Relaxed structures: TiWAl

In TiWAl, every Ti atom was replaced by Nb, Mo or Ta. Each began in the structure of TiWAl, and the atoms and the lattice relaxed within its symmetry.

TiWAl (Fmm2), relaxed in r2SCAN (our DFT code):
{"group": "Fmm2", "cell": {"a": 4.627, "b": 14.033, "c": 8.806}, "sites": [["Al", "4a", 0, 0, 0.3935], ["Al", "8c", 0, 0.1678, 0.8846], ["Ti", "4a", 0, 0, 0.7238], ["Ti", "8c", 0, 0.17, 0.5589], ["W", "4a", 0, 0, 0.0673], ["W", "8c", 0, 0.1619, 0.2141]]}

TiWAl (Fmm2), relaxed in LDA (VASP):
{"group": "Fmm2", "cell": {"a": 4.579, "b": 13.873, "c": 8.681}, "sites": [["Al", "4a", 0, 0, 0.107], ["Al", "8c", 0, 0.1675, 0.6146], ["Ti", "4a", 0, 0, 0.7779], ["Ti", "8c", 0, 0.1698, 0.9401], ["W", "4a", 0, 0, 0.4336], ["W", "8c", 0, 0.1627, 0.2861]]}

TiWAl (Fmm2), relaxed in SOGGA (VASP):
{"group": "Fmm2", "cell": {"a": 4.603, "b": 13.921, "c": 8.742}, "sites": [["Al", "4a", 0, 0, 0.1072], ["Al", "8c", 0, 0.1676, 0.6146], ["Ti", "4a", 0, 0, 0.777], ["Ti", "8c", 0, 0.1695, 0.9407], ["W", "4a", 0, 0, 0.4333], ["W", "8c", 0, 0.1627, 0.286]]}

TiWAl (Fmm2), relaxed in r2SCAN+SOC (our DFT code):
{"group": "Fmm2", "cell": {"a": 4.629, "b": 14.026, "c": 8.801}, "sites": [["Al", "4a", 0, 0, 0.1068], ["Al", "8c", 0, 0.1676, 0.6152], ["Ti", "4a", 0, 0, 0.776], ["Ti", "8c", 0, 0.1698, 0.9414], ["W", "4a", 0, 0, 0.4329], ["W", "8c", 0, 0.1622, 0.2856]]}

TiWAl (Fmm2), relaxed in HISS (our DFT code):
{"group": "Fmm2", "cell": {"a": 4.598, "b": 14.022, "c": 8.77}, "sites": [["Al", "4a", 0, 0, 0.1057], ["Al", "8c", 0, 0.1678, 0.6158], ["Ti", "4a", 0, 0, 0.7751], ["Ti", "8c", 0, 0.1704, 0.9417], ["W", "4a", 0, 0, 0.4308], ["W", "8c", 0, 0.1615, 0.2868]]}

TiWAl (Fmm2), relaxed in HSE06 (our DFT code):
{"group": "Fmm2", "cell": {"a": 4.611, "b": 14.06, "c": 8.791}, "sites": [["Al", "4a", 0, 0, 0.3943], ["Al", "8c", 0, 0.1676, 0.8842], ["Ti", "4a", 0, 0, 0.7238], ["Ti", "8c", 0, 0.1707, 0.5591], ["W", "4a", 0, 0, 0.0689], ["W", "8c", 0, 0.1615, 0.2132]]}

NbWAl (Fmm2), relaxed in PBEsol (our DFT code):
{"group": "Fmm2", "cell": {"a": 4.738, "b": 14.196, "c": 8.694}, "sites": [["Al", "4a", 0, 0, 0.1085], ["Al", "8c", 0, 0.1673, 0.6141], ["Nb", "4a", 0, 0, 0.7756], ["Nb", "8c", 0, 0.167, 0.9415], ["W", "4a", 0, 0, 0.4319], ["W", "8c", 0, 0.1652, 0.2863]]}

NbWAl (Fmm2), relaxed in r2SCAN+SOC (our DFT code):
{"group": "Fmm2", "cell": {"a": 4.764, "b": 14.272, "c": 8.729}, "sites": [["Al", "4a", 0, 0, 0.1085], ["Al", "8c", 0, 0.1673, 0.6143], ["Nb", "4a", 0, 0, 0.7745], ["Nb", "8c", 0, 0.167, 0.9424], ["W", "4a", 0, 0, 0.4322], ["W", "8c", 0, 0.1652, 0.2857]]}

NbWAl (Fmm2), relaxed in HSE06 (our DFT code):
{"group": "Fmm2", "cell": {"a": 4.762, "b": 14.26, "c": 8.683}, "sites": [["Al", "4a", 0, 0, 0.1083], ["Al", "8c", 0, 0.1672, 0.6144], ["Nb", "4a", 0, 0, 0.7746], ["Nb", "8c", 0, 0.167, 0.9422], ["W", "4a", 0, 0, 0.4315], ["W", "8c", 0, 0.1653, 0.2862]]}

MoWAl (Fmm2), relaxed in r2SCAN (our DFT code):
{"group": "Fmm2", "cell": {"a": 4.586, "b": 13.776, "c": 8.828}, "sites": [["Al", "4a", 0, 0, 0.1107], ["Al", "8c", 0, 0.1665, 0.6111], ["Mo", "4a", 0, 0, 0.784], ["Mo", "8c", 0, 0.1664, 0.937], ["W", "4a", 0, 0, 0.433], ["W", "8c", 0, 0.1672, 0.288]]}

MoWAl (Fmm2), relaxed in PBEsol (our DFT code):
{"group": "Fmm2", "cell": {"a": 4.565, "b": 13.71, "c": 8.797}, "sites": [["Al", "4a", 0, 0, 0.1107], ["Al", "8c", 0, 0.1666, 0.6111], ["Mo", "4a", 0, 0, 0.7844], ["Mo", "8c", 0, 0.1665, 0.9368], ["W", "4a", 0, 0, 0.4333], ["W", "8c", 0, 0.1672, 0.2879]]}

MoWAl (Fmm2), relaxed in r2SCAN+SOC (our DFT code):
{"group": "Fmm2", "cell": {"a": 4.586, "b": 13.769, "c": 8.827}, "sites": [["Al", "4a", 0, 0, 0.1109], ["Al", "8c", 0, 0.1665, 0.611], ["Mo", "4a", 0, 0, 0.7839], ["Mo", "8c", 0, 0.1663, 0.9372], ["W", "4a", 0, 0, 0.4335], ["W", "8c", 0, 0.1673, 0.2876]]}

MoWAl (Fmm2), relaxed in HSE06 (our DFT code):
{"group": "Fmm2", "cell": {"a": 4.575, "b": 13.756, "c": 8.792}, "sites": [["Al", "4a", 0, 0, 0.1106], ["Al", "8c", 0, 0.1664, 0.611], ["Mo", "4a", 0, 0, 0.7842], ["Mo", "8c", 0, 0.1662, 0.9368], ["W", "4a", 0, 0, 0.4318], ["W", "8c", 0, 0.1676, 0.2889]]}

TaWAl (Fmm2), relaxed in PBEsol (our DFT code):
{"group": "Fmm2", "cell": {"a": 4.738, "b": 14.214, "c": 8.67}, "sites": [["Al", "4a", 0, 0, 0.1076], ["Al", "8c", 0, 0.1671, 0.6146], ["Ta", "4a", 0, 0, 0.7758], ["Ta", "8c", 0, 0.168, 0.9416], ["W", "4a", 0, 0, 0.4329], ["W", "8c", 0, 0.1648, 0.2856]]}

TaWAl (Fmm2), relaxed in LDA (VASP):
{"group": "Fmm2", "cell": {"a": 4.715, "b": 14.148, "c": 8.618}, "sites": [["Al", "4a", 0, 0, 0.3922], ["Al", "8c", 0, 0.1671, 0.8855], ["Ta", "4a", 0, 0, 0.7241], ["Ta", "8c", 0, 0.1678, 0.5584], ["W", "4a", 0, 0, 0.067], ["W", "8c", 0, 0.165, 0.2144]]}

TaWAl (Fmm2), relaxed in SOGGA (VASP):
{"group": "Fmm2", "cell": {"a": 4.727, "b": 14.183, "c": 8.67}, "sites": [["Al", "4a", 0, 0, 0.3923], ["Al", "8c", 0, 0.1671, 0.8854], ["Ta", "4a", 0, 0, 0.7243], ["Ta", "8c", 0, 0.1679, 0.5582], ["W", "4a", 0, 0, 0.0668], ["W", "8c", 0, 0.1648, 0.2147]]}

TaWAl (Fmm2), relaxed in r2SCAN+SOC (our DFT code):
{"group": "Fmm2", "cell": {"a": 4.754, "b": 14.262, "c": 8.707}, "sites": [["Al", "4a", 0, 0, 0.1074], ["Al", "8c", 0, 0.167, 0.6148], ["Ta", "4a", 0, 0, 0.775], ["Ta", "8c", 0, 0.1681, 0.9424], ["W", "4a", 0, 0, 0.4337], ["W", "8c", 0, 0.1647, 0.2847]]}

TaWAl (Fmm2), relaxed in HISS (our DFT code):
{"group": "Fmm2", "cell": {"a": 4.753, "b": 14.252, "c": 8.645}, "sites": [["Al", "4a", 0, 0, 0.1073], ["Al", "8c", 0, 0.1669, 0.615], ["Ta", "4a", 0, 0, 0.7743], ["Ta", "8c", 0, 0.168, 0.9426], ["W", "4a", 0, 0, 0.4328], ["W", "8c", 0, 0.1648, 0.2852]]}

TaWAl (Fmm2), relaxed in HSE06 (our DFT code):
{"group": "Fmm2", "cell": {"a": 4.765, "b": 14.286, "c": 8.667}, "sites": [["Al", "4a", 0, 0, 0.3926], ["Al", "8c", 0, 0.167, 0.8851], ["Ta", "4a", 0, 0, 0.725], ["Ta", "8c", 0, 0.1681, 0.5579], ["W", "4a", 0, 0, 0.0675], ["W", "8c", 0, 0.1648, 0.2145]]}

MoWAl (Fmm2), held on the lattice of TiWAl, relaxed in r2SCAN (our DFT code):
{"group": "Fmm2", "cell": {"a": 4.627, "b": 14.031, "c": 8.805}, "sites": [["Al", "4a", 0, 0, 0.3896], ["Al", "8c", 0, 0.1665, 0.8887], ["Mo", "4a", 0, 0, 0.716], ["Mo", "8c", 0, 0.1666, 0.5631], ["W", "4a", 0, 0, 0.0675], ["W", "8c", 0, 0.1671, 0.2117]]}

MoWAl (Fmm2), held on the lattice of TiWAl, relaxed in PBEsol (our DFT code):
{"group": "Fmm2", "cell": {"a": 4.61, "b": 13.96, "c": 8.751}, "sites": [["Al", "4a", 0, 0, 0.3897], ["Al", "8c", 0, 0.1665, 0.8887], ["Mo", "4a", 0, 0, 0.7157], ["Mo", "8c", 0, 0.1667, 0.5633], ["W", "4a", 0, 0, 0.0671], ["W", "8c", 0, 0.167, 0.2118]]}

MoWAl (Fmm2), held on the lattice of TiWAl, relaxed in r2SCAN+SOC (our DFT code):
{"group": "Fmm2", "cell": {"a": 4.629, "b": 14.026, "c": 8.802}, "sites": [["Al", "4a", 0, 0, 0.3895], ["Al", "8c", 0, 0.1665, 0.8888], ["Mo", "4a", 0, 0, 0.716], ["Mo", "8c", 0, 0.1665, 0.563], ["W", "4a", 0, 0, 0.067], ["W", "8c", 0, 0.1671, 0.212]]}

MoWAl (Fmm2), held on the lattice of TiWAl, relaxed in HSE06 (our DFT code):
{"group": "Fmm2", "cell": {"a": 4.611, "b": 14.057, "c": 8.789}, "sites": [["Al", "4a", 0, 0, 0.3897], ["Al", "8c", 0, 0.1664, 0.8888], ["Mo", "4a", 0, 0, 0.7157], ["Mo", "8c", 0, 0.1664, 0.5635], ["W", "4a", 0, 0, 0.0687], ["W", "8c", 0, 0.1674, 0.2107]]}
